Relaxed structures: UPdIn

In UPdIn, a fraction x of the Pd atoms was replaced by Pt. Every composition used one cell of 9 atoms with 3 of these sites, and the atoms and the lattice relaxed.

UPdIn (P-62m), spin-polarized, relaxed in r2SCAN (our DFT code):
{"group": "P-62m", "cell": {"a": 7.529, "c": 4.124}, "sites": [["In", "3g", 0, 0.2478, 0.5], ["Pd", "1a", 0, 0, 0], ["Pd", "2d", "1/3", "2/3", 0.5], ["U", "3f", 0, 0.5832, 0]]}

U3Pd2PtIn3 (P-6), spin-polarized, relaxed in r2SCAN (VASP):
{"group": "P-6", "cell": {"a": 7.532, "c": 4.11}, "sites": [["In", "3k", 0.0036, 0.249, 0.5], ["Pd", "1a", 0, 0, 0], ["Pd", "1d", "1/3", "2/3", 0.5], ["Pt", "1f", "2/3", "1/3", 0.5], ["U", "3j", 0.424, 0.4148, 0]]}
